Crystal record: Ta3MoZn2C2 (P3m1)

This crystal was derived from Ta3MoGa2C2 (P3m1) by replacing Ga by Zn.

Structure relaxed by r2SCAN in a DFT program. Relaxed separately: PBEsol.

Computing times, on virtual CPUs of a shared Intel Xeon server
Method | k-points | One run
r2SCAN | 14×14×3 | 2.6 min on 1 CPU
PBEsol | 14×14×3 | 86 s on 1 CPU
r2SCAN+SOC | 14×14×3 | 2.3 min on 2 CPUs
HSE06 | 11×11×3 | 92 s on 6 CPUs
One run is the wall time to compute the 8-atom cell from scratch, at fixed geometry with those k-points, plus any analysis of its bands, orbitals and charges, which differs between methods.

The formation energy's elemental references include diamond-cubic C. The resistivity is only the part that phonons cause in a perfect, ordered crystal, by the Boltzmann equation with harmonic phonons and no thermal expansion. In tests, half of 74 compounds measured 1.1 to 2 times r2SCAN's value, or 1.2 to 2.1 times PBEsol's, in part from their defects. A quarter measured more, carbides often several times as much, and a few about a third less than was computed. Spin-orbit coupling is left out, and can matter with Ta: in tests with Ta, W, Re, Ir and Pt, leaving it out put the resistivity 4 to 36% low. The mean over directions is the inverse of the mean conductivity, and is near a polycrystal's value.

The crystal is trigonal (P3m1). Its primitive cell in fractional coordinates:
a, b, c = 3.1, 3.1, 13.457 Å; α, β, γ = 90°, 90°, 120°
C 0.6667 0.3333 0.4135
C 0.6667 0.3333 0.9094
Zn 0 0 0.6676
Zn 0.3333 0.6667 0.1609
Mo 0.3333 0.6667 0.8268
Ta 0 0 0.9987
Ta 0 0 0.3232
Ta 0.3333 0.6667 0.5043

Property | Method and value
Formation energy (eV/atom) | r2SCAN gives −0.366, PBEsol gives −0.352
Volume per atom (Å³) | r2SCAN gives 14.00, PBEsol gives 13.78
Resistivity from phonons at 300 K (mean over directions), in μΩ cm | r2SCAN gives 43.4, PBEsol gives 39.2
Bulk modulus (GPa) | PBEsol gives 196

It has no band gap in r2SCAN, and the states at the Fermi level are mainly Ta d and Mo d. It has none in HSE06 either.

At 0 K, r2SCAN finds no imaginary vibration in a supercell of 400 atoms.